Relaxed structures: Hf3Zr2SSe9

In Hf3Zr2SSe9, every Zr atom was replaced by Ti, Sn or Pt. Each began in the structure of Hf3Zr2SSe9, and the atoms and the lattice relaxed within its symmetry.

Hf3Zr2SSe9 (P3m1), relaxed in r2SCAN+rVV10 (our DFT code):
{"group": "P3m1", "cell": {"a": 3.754, "c": 30.836}, "sites": [["Hf", "1a", 0, 0, 0.0038], ["Hf", "1a", 0, 0, 0.399], ["Hf", "1a", 0, 0, 0.6003], ["S", "1b", "1/3", "2/3", 0.0478], ["Se", "1b", "1/3", "2/3", 0.249], ["Se", "1b", "1/3", "2/3", 0.4495], ["Se", "1b", "1/3", "2/3", 0.6508], ["Se", "1b", "1/3", "2/3", 0.853], ["Se", "1c", "2/3", "1/3", 0.1463], ["Se", "1c", "2/3", "1/3", 0.3485], ["Se", "1c", "2/3", "1/3", 0.5498], ["Se", "1c", "2/3", "1/3", 0.7503], ["Se", "1c", "2/3", "1/3", 0.9526], ["Zr", "1a", 0, 0, 0.1977], ["Zr", "1a", 0, 0, 0.8017]]}

Hf3Zr2SSe9 (P3m1), relaxed in LDA (VASP):
{"group": "P3m1", "cell": {"a": 3.67, "c": 29.778}, "sites": [["Hf", "1a", 0, 0, 0.0036], ["Hf", "1a", 0, 0, 0.3992], ["Hf", "1a", 0, 0, 0.6003], ["S", "1b", "1/3", "2/3", 0.0494], ["Se", "1b", "1/3", "2/3", 0.2517], ["Se", "1b", "1/3", "2/3", 0.4519], ["Se", "1b", "1/3", "2/3", 0.6531], ["Se", "1b", "1/3", "2/3", 0.8553], ["Se", "1c", "2/3", "1/3", 0.1443], ["Se", "1c", "2/3", "1/3", 0.3464], ["Se", "1c", "2/3", "1/3", 0.5476], ["Se", "1c", "2/3", "1/3", 0.7478], ["Se", "1c", "2/3", "1/3", 0.95], ["Zr", "1a", 0, 0, 0.1979], ["Zr", "1a", 0, 0, 0.8016]]}

Hf3Zr2SSe9 (P3m1), relaxed in vdW-DF2 (VASP):
{"group": "P3m1", "cell": {"a": 3.882, "c": 32.041}, "sites": [["Hf", "1a", 0, 0, 0.0044], ["Hf", "1a", 0, 0, 0.3988], ["Hf", "1a", 0, 0, 0.6003], ["S", "1b", "1/3", "2/3", 0.0465], ["Se", "1b", "1/3", "2/3", 0.2473], ["Se", "1b", "1/3", "2/3", 0.4481], ["Se", "1b", "1/3", "2/3", 0.6496], ["Se", "1b", "1/3", "2/3", 0.852], ["Se", "1c", "2/3", "1/3", 0.1471], ["Se", "1c", "2/3", "1/3", 0.3495], ["Se", "1c", "2/3", "1/3", 0.551], ["Se", "1c", "2/3", "1/3", 0.7518], ["Se", "1c", "2/3", "1/3", 0.9542], ["Zr", "1a", 0, 0, 0.1972], ["Zr", "1a", 0, 0, 0.8019]]}

Hf3Zr2SSe9 (P3m1), relaxed in r2SCAN+rVV10+SOC (our DFT code):
{"group": "P3m1", "cell": {"a": 3.752, "c": 30.834}, "sites": [["Hf", "1a", 0, 0, 0.0038], ["Hf", "1a", 0, 0, 0.399], ["Hf", "1a", 0, 0, 0.6003], ["S", "1b", "1/3", "2/3", 0.0478], ["Se", "1b", "1/3", "2/3", 0.2491], ["Se", "1b", "1/3", "2/3", 0.4496], ["Se", "1b", "1/3", "2/3", 0.6508], ["Se", "1b", "1/3", "2/3", 0.853], ["Se", "1c", "2/3", "1/3", 0.1463], ["Se", "1c", "2/3", "1/3", 0.3485], ["Se", "1c", "2/3", "1/3", 0.5497], ["Se", "1c", "2/3", "1/3", 0.7502], ["Se", "1c", "2/3", "1/3", 0.9525], ["Zr", "1a", 0, 0, 0.1977], ["Zr", "1a", 0, 0, 0.8016]]}

Hf3Ti2SSe9 (P3m1), relaxed in rVV10 (our DFT code):
{"group": "P3m1", "cell": {"a": 3.704, "c": 30.552}, "sites": [["Hf", "1a", 0, 0, 0.004], ["Hf", "1a", 0, 0, 0.397], ["Hf", "1a", 0, 0, 0.6023], ["S", "1b", "1/3", "2/3", 0.0502], ["Se", "1b", "1/3", "2/3", 0.2457], ["Se", "1b", "1/3", "2/3", 0.4502], ["Se", "1b", "1/3", "2/3", 0.6556], ["Se", "1b", "1/3", "2/3", 0.8518], ["Se", "1c", "2/3", "1/3", 0.1475], ["Se", "1c", "2/3", "1/3", 0.3437], ["Se", "1c", "2/3", "1/3", 0.549], ["Se", "1c", "2/3", "1/3", 0.7536], ["Se", "1c", "2/3", "1/3", 0.95], ["Ti", "1a", 0, 0, 0.1966], ["Ti", "1a", 0, 0, 0.8028]]}

Hf3Ti2SSe9 (P3m1), relaxed in vdW-DF2 (VASP):
{"group": "P3m1", "cell": {"a": 3.797, "c": 31.828}, "sites": [["Hf", "1a", 0, 0, 0.0044], ["Hf", "1a", 0, 0, 0.3971], ["Hf", "1a", 0, 0, 0.602], ["S", "1b", "1/3", "2/3", 0.048], ["Se", "1b", "1/3", "2/3", 0.2435], ["Se", "1b", "1/3", "2/3", 0.4478], ["Se", "1b", "1/3", "2/3", 0.6528], ["Se", "1b", "1/3", "2/3", 0.8497], ["Se", "1c", "2/3", "1/3", 0.1494], ["Se", "1c", "2/3", "1/3", 0.3464], ["Se", "1c", "2/3", "1/3", 0.5513], ["Se", "1c", "2/3", "1/3", 0.7556], ["Se", "1c", "2/3", "1/3", 0.9528], ["Ti", "1a", 0, 0, 0.1965], ["Ti", "1a", 0, 0, 0.8027]]}

Hf3Ti2SSe9 (P3m1), relaxed in r2SCAN+rVV10+SOC (our DFT code):
{"group": "P3m1", "cell": {"a": 3.663, "c": 30.584}, "sites": [["Hf", "1a", 0, 0, 0.0037], ["Hf", "1a", 0, 0, 0.3972], ["Hf", "1a", 0, 0, 0.6022], ["S", "1b", "1/3", "2/3", 0.0495], ["Se", "1b", "1/3", "2/3", 0.2451], ["Se", "1b", "1/3", "2/3", 0.4493], ["Se", "1b", "1/3", "2/3", 0.6543], ["Se", "1b", "1/3", "2/3", 0.8506], ["Se", "1c", "2/3", "1/3", 0.1487], ["Se", "1c", "2/3", "1/3", 0.345], ["Se", "1c", "2/3", "1/3", 0.55], ["Se", "1c", "2/3", "1/3", 0.7543], ["Se", "1c", "2/3", "1/3", 0.9508], ["Ti", "1a", 0, 0, 0.1969], ["Ti", "1a", 0, 0, 0.8025]]}

Hf3Sn2SSe9 (P3m1), relaxed in rVV10 (our DFT code):
{"group": "P3m1", "cell": {"a": 3.828, "c": 30.859}, "sites": [["Hf", "1a", 0, 0, 0.0039], ["Hf", "1a", 0, 0, 0.3998], ["Hf", "1a", 0, 0, 0.5996], ["S", "1b", "1/3", "2/3", 0.0476], ["Se", "1b", "1/3", "2/3", 0.2513], ["Se", "1b", "1/3", "2/3", 0.4507], ["Se", "1b", "1/3", "2/3", 0.6506], ["Se", "1b", "1/3", "2/3", 0.8544], ["Se", "1c", "2/3", "1/3", 0.1451], ["Se", "1c", "2/3", "1/3", 0.3487], ["Se", "1c", "2/3", "1/3", 0.5486], ["Se", "1c", "2/3", "1/3", 0.7481], ["Se", "1c", "2/3", "1/3", 0.9519], ["Sn", "1a", 0, 0, 0.1982], ["Sn", "1a", 0, 0, 0.8013]]}

Hf3Sn2SSe9 (P3m1), relaxed in vdW-DF2 (VASP):
{"group": "P3m1", "cell": {"a": 3.921, "c": 32.173}, "sites": [["Hf", "1a", 0, 0, 0.0042], ["Hf", "1a", 0, 0, 0.4], ["Hf", "1a", 0, 0, 0.5992], ["S", "1b", "1/3", "2/3", 0.0455], ["Se", "1b", "1/3", "2/3", 0.2498], ["Se", "1b", "1/3", "2/3", 0.4486], ["Se", "1b", "1/3", "2/3", 0.6478], ["Se", "1b", "1/3", "2/3", 0.8528], ["Se", "1c", "2/3", "1/3", 0.1465], ["Se", "1c", "2/3", "1/3", 0.3514], ["Se", "1c", "2/3", "1/3", 0.5507], ["Se", "1c", "2/3", "1/3", 0.7495], ["Se", "1c", "2/3", "1/3", 0.9546], ["Sn", "1a", 0, 0, 0.1982], ["Sn", "1a", 0, 0, 0.8011]]}

Hf3Sn2SSe9 (P3m1), relaxed in r2SCAN+rVV10+SOC (our DFT code):
{"group": "P3m1", "cell": {"a": 3.766, "c": 31.03}, "sites": [["Hf", "1a", 0, 0, 0.0037], ["Hf", "1a", 0, 0, 0.3999], ["Hf", "1a", 0, 0, 0.5995], ["S", "1b", "1/3", "2/3", 0.0472], ["Se", "1b", "1/3", "2/3", 0.2496], ["Se", "1b", "1/3", "2/3", 0.4499], ["Se", "1b", "1/3", "2/3", 0.6495], ["Se", "1b", "1/3", "2/3", 0.8526], ["Se", "1c", "2/3", "1/3", 0.1468], ["Se", "1c", "2/3", "1/3", 0.3498], ["Se", "1c", "2/3", "1/3", 0.5495], ["Se", "1c", "2/3", "1/3", 0.7498], ["Se", "1c", "2/3", "1/3", 0.9529], ["Sn", "1a", 0, 0, 0.1982], ["Sn", "1a", 0, 0, 0.8012]]}

Hf3Pt2SSe9 (P3m1), relaxed in rVV10 (our DFT code):
{"group": "P3m1", "cell": {"a": 3.778, "c": 29.39}, "sites": [["Hf", "1a", 0, 0, 0.0039], ["Hf", "1a", 0, 0, 0.3941], ["Hf", "1a", 0, 0, 0.6053], ["Pt", "1a", 0, 0, 0.1953], ["Pt", "1a", 0, 0, 0.8041], ["S", "1b", "1/3", "2/3", 0.0509], ["Se", "1b", "1/3", "2/3", 0.2408], ["Se", "1b", "1/3", "2/3", 0.4484], ["Se", "1b", "1/3", "2/3", 0.6597], ["Se", "1b", "1/3", "2/3", 0.8496], ["Se", "1c", "2/3", "1/3", 0.1498], ["Se", "1c", "2/3", "1/3", 0.3397], ["Se", "1c", "2/3", "1/3", 0.551], ["Se", "1c", "2/3", "1/3", 0.7586], ["Se", "1c", "2/3", "1/3", 0.9487]]}

Hf3Pt2SSe9 (P3m1), relaxed in LDA (VASP):
{"group": "P3m1", "cell": {"a": 3.672, "c": 27.99}, "sites": [["Hf", "1a", 0, 0, 0.003], ["Hf", "1a", 0, 0, 0.3935], ["Hf", "1a", 0, 0, 0.6064], ["Pt", "1a", 0, 0, 0.1958], ["Pt", "1a", 0, 0, 0.804], ["S", "1b", "1/3", "2/3", 0.0521], ["Se", "1b", "1/3", "2/3", 0.2421], ["Se", "1b", "1/3", "2/3", 0.4495], ["Se", "1b", "1/3", "2/3", 0.6629], ["Se", "1b", "1/3", "2/3", 0.8504], ["Se", "1c", "2/3", "1/3", 0.1493], ["Se", "1c", "2/3", "1/3", 0.337], ["Se", "1c", "2/3", "1/3", 0.5505], ["Se", "1c", "2/3", "1/3", 0.7576], ["Se", "1c", "2/3", "1/3", 0.9459]]}

Hf3Pt2SSe9 (P3m1), relaxed in vdW-DF2 (VASP):
{"group": "P3m1", "cell": {"a": 3.858, "c": 30.972}, "sites": [["Hf", "1a", 0, 0, 0.0044], ["Hf", "1a", 0, 0, 0.3951], ["Hf", "1a", 0, 0, 0.6041], ["Pt", "1a", 0, 0, 0.1956], ["Pt", "1a", 0, 0, 0.8037], ["S", "1b", "1/3", "2/3", 0.0483], ["Se", "1b", "1/3", "2/3", 0.2398], ["Se", "1b", "1/3", "2/3", 0.4464], ["Se", "1b", "1/3", "2/3", 0.6554], ["Se", "1b", "1/3", "2/3", 0.8479], ["Se", "1c", "2/3", "1/3", 0.1513], ["Se", "1c", "2/3", "1/3", 0.3437], ["Se", "1c", "2/3", "1/3", 0.5527], ["Se", "1c", "2/3", "1/3", 0.7594], ["Se", "1c", "2/3", "1/3", 0.9521]]}

Hf3Pt2SSe9 (P3m1), relaxed in r2SCAN+rVV10+SOC (our DFT code):
{"group": "P3m1", "cell": {"a": 3.716, "c": 29.599}, "sites": [["Hf", "1a", 0, 0, 0.0037], ["Hf", "1a", 0, 0, 0.3944], ["Hf", "1a", 0, 0, 0.605], ["Pt", "1a", 0, 0, 0.1956], ["Pt", "1a", 0, 0, 0.8038], ["S", "1b", "1/3", "2/3", 0.0502], ["Se", "1b", "1/3", "2/3", 0.2397], ["Se", "1b", "1/3", "2/3", 0.4476], ["Se", "1b", "1/3", "2/3", 0.6582], ["Se", "1b", "1/3", "2/3", 0.8479], ["Se", "1c", "2/3", "1/3", 0.1515], ["Se", "1c", "2/3", "1/3", 0.3412], ["Se", "1c", "2/3", "1/3", 0.5518], ["Se", "1c", "2/3", "1/3", 0.7597], ["Se", "1c", "2/3", "1/3", 0.9498]]}

Hf3Pt2SSe9 (P3m1), held on the lattice of Hf3Zr2SSe9, relaxed in r2SCAN+rVV10 (our DFT code):
{"group": "P3m1", "cell": {"a": 3.755, "c": 30.817}, "sites": [["Hf", "1a", 0, 0, 0.0034], ["Hf", "1a", 0, 0, 0.3947], ["Hf", "1a", 0, 0, 0.6048], ["Pt", "1a", 0, 0, 0.1961], ["Pt", "1a", 0, 0, 0.8035], ["S", "1b", "1/3", "2/3", 0.0477], ["Se", "1b", "1/3", "2/3", 0.238], ["Se", "1b", "1/3", "2/3", 0.4454], ["Se", "1b", "1/3", "2/3", 0.6555], ["Se", "1b", "1/3", "2/3", 0.8454], ["Se", "1c", "2/3", "1/3", 0.1541], ["Se", "1c", "2/3", "1/3", 0.3439], ["Se", "1c", "2/3", "1/3", 0.5541], ["Se", "1c", "2/3", "1/3", 0.7615], ["Se", "1c", "2/3", "1/3", 0.9519]]}

Hf3Pt2SSe9 (P3m1), held on the lattice of Hf3Zr2SSe9, relaxed in rVV10 (our DFT code):
{"group": "P3m1", "cell": {"a": 3.793, "c": 30.782}, "sites": [["Hf", "1a", 0, 0, 0.0036], ["Hf", "1a", 0, 0, 0.3947], ["Hf", "1a", 0, 0, 0.6048], ["Pt", "1a", 0, 0, 0.1963], ["Pt", "1a", 0, 0, 0.8032], ["S", "1b", "1/3", "2/3", 0.0484], ["Se", "1b", "1/3", "2/3", 0.2398], ["Se", "1b", "1/3", "2/3", 0.4465], ["Se", "1b", "1/3", "2/3", 0.6567], ["Se", "1b", "1/3", "2/3", 0.8468], ["Se", "1c", "2/3", "1/3", 0.1528], ["Se", "1c", "2/3", "1/3", 0.3428], ["Se", "1c", "2/3", "1/3", 0.553], ["Se", "1c", "2/3", "1/3", 0.7597], ["Se", "1c", "2/3", "1/3", 0.9509]]}

Hf3Pt2SSe9 (P3m1), held on the lattice of Hf3Zr2SSe9, relaxed in vdW-DF2 (VASP):
{"group": "P3m1", "cell": {"a": 3.882, "c": 32.027}, "sites": [["Hf", "1a", 0, 0, 0.0041], ["Hf", "1a", 0, 0, 0.3954], ["Hf", "1a", 0, 0, 0.604], ["Pt", "1a", 0, 0, 0.1958], ["Pt", "1a", 0, 0, 0.8034], ["S", "1b", "1/3", "2/3", 0.0464], ["Se", "1b", "1/3", "2/3", 0.2384], ["Se", "1b", "1/3", "2/3", 0.4449], ["Se", "1b", "1/3", "2/3", 0.6535], ["Se", "1b", "1/3", "2/3", 0.846], ["Se", "1c", "2/3", "1/3", 0.1531], ["Se", "1c", "2/3", "1/3", 0.3459], ["Se", "1c", "2/3", "1/3", 0.5545], ["Se", "1c", "2/3", "1/3", 0.7608], ["Se", "1c", "2/3", "1/3", 0.9537]]}

Hf3Pt2SSe9 (P3m1), held on the lattice of Hf3Zr2SSe9, relaxed in r2SCAN+rVV10+SOC (our DFT code):
{"group": "P3m1", "cell": {"a": 3.753, "c": 30.827}, "sites": [["Hf", "1a", 0, 0, 0.0035], ["Hf", "1a", 0, 0, 0.3947], ["Hf", "1a", 0, 0, 0.6048], ["Pt", "1a", 0, 0, 0.1961], ["Pt", "1a", 0, 0, 0.8034], ["S", "1b", "1/3", "2/3", 0.0477], ["Se", "1b", "1/3", "2/3", 0.238], ["Se", "1b", "1/3", "2/3", 0.4454], ["Se", "1b", "1/3", "2/3", 0.6555], ["Se", "1b", "1/3", "2/3", 0.8454], ["Se", "1c", "2/3", "1/3", 0.1541], ["Se", "1c", "2/3", "1/3", 0.344], ["Se", "1c", "2/3", "1/3", 0.554], ["Se", "1c", "2/3", "1/3", 0.7615], ["Se", "1c", "2/3", "1/3", 0.952]]}
